Relaxed structures: ZrRh2

The outermost plane of Rh on both faces of a (100) film of ZrRh2 was replaced by As, Ru or Pt. The film has 24 atoms in its cell. They relaxed, at the in-plane lattice that an earlier step gave it.

A (100) film of ZrRh2, about 11 Å thick, relaxed in PBEsol:
24
Lattice="4.044 0 0 0 8.4189 0 0 0 23.0697" pbc="T T F"
Rh 1.011 2.058 6.659
Rh 1.011 4.859 6.93
Zr 1.011 7.648 7.013
Zr 3.033 3.364 7.827
Rh 3.033 0.648 8.027
Rh 3.033 6.364 8.193
Rh 1.011 2.206 9.273
Zr 1.011 5.108 9.629
Rh 1.011 7.832 9.57
Zr 3.033 0.924 10.653
Rh 3.033 3.614 10.729
Rh 3.033 6.406 11.031
Rh 1.011 2.013 12.039
Rh 1.011 4.805 12.34
Zr 1.011 7.495 12.417
Zr 3.033 3.311 13.441
Rh 3.033 0.587 13.499
Rh 3.033 6.212 13.797
Rh 1.011 2.055 14.876
Rh 1.011 7.77 15.043
Zr 1.011 5.055 15.242
Zr 3.033 0.771 16.056
Rh 3.033 3.56 16.14
Rh 3.033 6.361 16.411

A (100) film of ZrRh2, about 11 Å thick, relaxed in r2SCAN:
24
Lattice="4.044 0 0 0 8.4189 0 0 0 23.0697" pbc="T T F"
Rh 1.011 2.037 6.56
Rh 1.011 4.866 6.843
Zr 1.011 7.634 6.981
Zr 3.033 3.371 7.742
Rh 3.033 0.641 7.973
Rh 3.033 6.334 8.184
Rh 1.011 2.232 9.201
Zr 1.011 5.1 9.629
Rh 1.011 7.831 9.553
Zr 3.033 0.922 10.614
Rh 3.033 3.619 10.707
Rh 3.033 6.428 11.062
Rh 1.011 1.991 12.007
Rh 1.011 4.8 12.362
Zr 1.011 7.497 12.456
Zr 3.033 3.318 13.441
Rh 3.033 0.588 13.517
Rh 3.033 6.187 13.869
Rh 1.011 2.085 14.886
Rh 1.011 7.778 15.097
Zr 1.011 5.048 15.328
Zr 3.033 0.784 16.088
Rh 3.033 3.553 16.226
Rh 3.033 6.382 16.51

A (100) film of ZrRh2, about 11 Å thick, with As for the outermost Rh, relaxed in PBEsol:
24
Lattice="4.044 0 0 0 8.4189 0 0 0 22.7539" pbc="T T F"
As 1.011 1.774 6.582
Rh 1.011 4.589 6.825
Zr 1.011 7.357 6.787
Rh 3.033 0.667 7.706
Zr 3.033 3.385 7.827
Rh 3.033 6.264 8.018
Rh 1.011 2.208 9.14
Rh 1.011 7.832 9.298
Zr 1.011 5.176 9.559
Zr 3.033 0.875 10.435
Rh 3.033 3.612 10.555
Rh 3.033 6.449 10.878
Rh 1.011 1.97 11.876
Rh 1.011 4.806 12.199
Zr 1.011 7.544 12.319
Zr 3.033 3.243 13.195
Rh 3.033 0.587 13.456
Rh 3.033 6.21 13.613
Rh 1.011 2.155 14.736
Zr 1.011 5.033 14.927
Rh 1.011 7.752 15.048
Rh 3.033 3.83 15.928
Zr 3.033 1.061 15.967
As 3.033 6.644 16.172

A (100) film of ZrRh2, about 11 Å thick, with As for the outermost Rh, relaxed in r2SCAN:
24
Lattice="4.044 0 0 0 8.4189 0 0 0 22.7539" pbc="T T F"
As 1.011 1.763 6.484
Rh 1.011 4.578 6.743
Zr 1.011 7.349 6.739
Rh 3.033 0.664 7.648
Zr 3.033 3.38 7.757
Rh 3.033 6.241 7.986
Rh 1.011 2.211 9.09
Rh 1.011 7.822 9.255
Zr 1.011 5.167 9.556
Zr 3.033 0.865 10.398
Rh 3.033 3.612 10.537
Rh 3.033 6.467 10.898
Rh 1.011 1.952 11.856
Rh 1.011 4.807 12.217
Zr 1.011 7.554 12.356
Zr 3.033 3.252 13.198
Rh 3.033 0.597 13.499
Rh 3.033 6.208 13.664
Rh 1.011 2.178 14.768
Zr 1.011 5.039 14.997
Rh 1.011 7.755 15.106
Zr 3.033 1.07 16.015
Rh 3.033 3.841 16.011
As 3.033 6.656 16.27

A (100) film of ZrRh2, about 11 Å thick, with Ru for the outermost Rh, relaxed in PBEsol:
24
Lattice="4.044 0 0 0 8.4189 0 0 0 22.7539" pbc="T T F"
Ru 1.011 2.092 6.561
Rh 1.011 4.891 6.743
Zr 1.011 7.664 6.84
Zr 3.033 3.4 7.655
Rh 3.033 0.675 7.85
Rh 3.033 6.392 8.039
Rh 1.011 2.195 9.123
Rh 1.011 7.827 9.414
Zr 1.011 5.106 9.452
Zr 3.033 0.919 10.495
Rh 3.033 3.597 10.587
Rh 3.033 6.397 10.864
Rh 1.011 2.022 11.89
Rh 1.011 4.821 12.167
Zr 1.011 7.5 12.259
Rh 3.033 0.592 13.34
Zr 3.033 3.313 13.302
Rh 3.033 6.224 13.631
Rh 1.011 2.027 14.715
Rh 1.011 7.744 14.904
Zr 1.011 5.019 15.099
Zr 3.033 0.754 15.913
Rh 3.033 3.528 16.011
Ru 3.033 6.327 16.193

A (100) film of ZrRh2, about 11 Å thick, with Ru for the outermost Rh, relaxed in r2SCAN:
24
Lattice="4.044 0 0 0 8.4189 0 0 0 22.7539" pbc="T T F"
Ru 1.011 2.075 6.464
Rh 1.011 4.903 6.662
Zr 1.011 7.665 6.808
Zr 3.033 3.398 7.564
Rh 3.033 0.665 7.808
Rh 3.033 6.367 8.026
Rh 1.011 2.218 9.057
Zr 1.011 5.096 9.445
Rh 1.011 7.823 9.403
Zr 3.033 0.919 10.461
Rh 3.033 3.603 10.564
Rh 3.033 6.413 10.891
Rh 1.011 2.005 11.863
Rh 1.011 4.816 12.19
Zr 1.011 7.5 12.293
Zr 3.033 3.323 13.309
Rh 3.033 0.596 13.35
Rh 3.033 6.201 13.697
Rh 1.011 2.052 14.728
Rh 1.011 7.754 14.946
Zr 1.011 5.021 15.19
Zr 3.033 0.754 15.946
Rh 3.033 3.516 16.092
Ru 3.033 6.344 16.29

A (100) film of ZrRh2, about 11 Å thick, with Pt for the outermost Rh, relaxed in PBEsol:
24
Lattice="4.044 0 0 0 8.4189 0 0 0 22.7539" pbc="T T F"
Pt 1.011 2.012 6.461
Rh 1.011 4.803 6.773
Zr 1.011 7.587 6.849
Zr 3.033 3.37 7.699
Rh 3.033 0.612 7.839
Rh 3.033 6.328 8.052
Rh 1.011 2.204 9.122
Rh 1.011 7.828 9.395
Zr 1.011 5.112 9.496
Zr 3.033 0.91 10.48
Rh 3.033 3.611 10.572
Rh 3.033 6.413 10.886
Rh 1.011 2.006 11.868
Rh 1.011 4.808 12.182
Zr 1.011 7.509 12.273
Zr 3.033 3.307 13.258
Rh 3.033 0.591 13.359
Rh 3.033 6.214 13.632
Rh 1.011 2.091 14.702
Rh 1.011 7.807 14.915
Zr 1.011 5.049 15.054
Zr 3.033 0.832 15.905
Rh 3.033 3.616 15.981
Pt 3.033 6.406 16.293

A (100) film of ZrRh2, about 11 Å thick, with Pt for the outermost Rh, relaxed in r2SCAN:
24
Lattice="4.044 0 0 0 8.4189 0 0 0 22.7539" pbc="T T F"
Pt 1.011 1.99 6.366
Rh 1.011 4.804 6.682
Zr 1.011 7.565 6.812
Zr 3.033 3.374 7.622
Rh 3.033 0.597 7.779
Rh 3.033 6.291 8.039
Rh 1.011 2.219 9.054
Rh 1.011 7.818 9.367
Zr 1.011 5.101 9.499
Zr 3.033 0.901 10.442
Rh 3.033 3.61 10.55
Rh 3.033 6.434 10.916
Rh 1.011 1.984 11.838
Rh 1.011 4.809 12.204
Zr 1.011 7.518 12.312
Zr 3.033 3.318 13.255
Rh 3.033 0.601 13.387
Rh 3.033 6.2 13.7
Rh 1.011 2.128 14.715
Rh 1.011 7.822 14.975
Zr 1.011 5.044 15.132
Zr 3.033 0.854 15.942
Rh 3.033 3.615 16.072
Pt 3.033 6.428 16.388
